Relaxed structures: BeTi

In BeTi, a fraction x of the Be atoms was replaced by Ru. Every composition used one cell of 8 atoms with 4 of these sites, and the atoms and the lattice relaxed.

BeTi (Pm-3m), relaxed in PBEsol (VASP):
{"group": "Pm-3m", "cell": {"a": 2.905}, "sites": [["Be", "1a", 0, 0, 0], ["Ti", "1b", 0.5, 0.5, 0.5]]}

BeRuTi2 (P4/mmm), relaxed in PBEsol (VASP):
{"group": "P4/mmm", "cell": {"a": 4.215, "c": 3.034}, "sites": [["Be", "1c", 0.5, 0.5, 0], ["Ru", "1a", 0, 0, 0], ["Ti", "2e", 0, 0.5, 0.5]]}
